CaMnPt6Al3 (P63/mmc)

The starting structure is that of CaNiAl9 (P63/mmc), with Ni replaced by Mn, and the Al on one of its sites replaced by Pt.

Method
VASP relaxed the atoms and the lattice in PBE, with PBE PAW potentials (Al, Ca_pv, Mn_pv, Pt), a 520 eV cutoff, Gaussian smearing of 0.1 eV and 4×4×4 k-points along the computed cell's own vectors. The spins are collinear and spin–orbit coupling is left out, so no moment has an orbital part. An atom's moment is the part within a sphere round it, so the atoms' moments needn't add up to the cell's. In a test, such moments on V to Ni lay typically 0.2 to 0.4 μB from measured ordered moments. In a test, a search of spin orders like the one below ended with antiparallel spins for three in four known antiferromagnets, and with parallel ones for seven in eight ferromagnets.

Computing times, on virtual CPUs of a shared server
Method | k-points | Work | Runs | Total CPU time
PBE (VASP) | 4×4×4 | 1 cell of 22 atoms, relaxed | 13 | 4.4 h
A total includes any relaxation, mostly from another method's geometry, and further runs for band edges, spin states, other properties or references, whose cells and meshes can differ.

The atoms moved far, or the cell changed much in shape, as it relaxed. So its bonds may not be those of the starting structure. The PBE formation energy is against the pure elements, each relaxed by the same method, and has no fitted corrections. In a test on known compounds, such values lay typically 0.05 eV per atom from measured enthalpies, and over 0.18 in one case of ten. It doesn't show whether the crystal is stable against other compounds.

Structure
The crystal is hexagonal (P63/mmc). Its 22-atom cell in extended XYZ format, in Å:
22
Lattice="8.4973 0 0 -4.2487 7.3589 0 0 0 5.752" pbc="T T T"
Al 6.168 3.561 4.314
Al 0 7.122 1.438
Al 1.919 3.798 1.438
Al 2.33 3.561 4.314
Al 4.249 0.237 4.314
Al -1.919 3.798 1.438
Ca 0 0 4.314
Ca 0 0 1.438
Mn 4.249 2.453 1.438
Mn 0 4.906 4.314
Pt 2.435 1.406 5.745
Pt 0 2.812 2.869
Pt -1.814 5.953 2.869
Pt 6.062 1.406 5.745
Pt 4.249 4.547 5.745
Pt 1.814 5.953 0.007
Pt 0 2.812 0.007
Pt 1.814 5.953 2.869
Pt -1.814 5.953 0.007
Pt 6.062 1.406 2.883
Pt 2.435 1.406 2.883
Pt 4.249 4.547 2.883

Spin moments in μB, in the same order of atoms:
PBE: 0.01 −0.01 −0.01 0.01 0.01 −0.01 0.04 −0.04 3.73 −3.73 0.08 −0.08 −0.08 0.08 0.08 −0.08 −0.08 −0.08 −0.08 0.08 0.08 0.08

Results
Property | Method and value
Net spin moment of the 22-atom cell | PBE gives 0.00 μB
Formation energy | PBE gives −0.746 eV/atom
Volume | PBE gives 16.35 Å³ per atom

In PBE the state given has antiparallel spins that cancel, and no gap or one of under 0.1 eV. Its spins started with sizes of 4 μB on Mn. The crystal was first relaxed from a start with parallel spins, and one other pattern of signs was then tried at that geometry. That lay 2 meV per atom of Mn below the first state, so it was relaxed in its turn and is the one given. The first had parallel spins, with a net moment of 9.15 μB for this cell. So small a difference leaves the true order open. The relaxation kept the symmetry of the atoms and their starting spins. Any distortions of under 0.02 Å were then averaged out.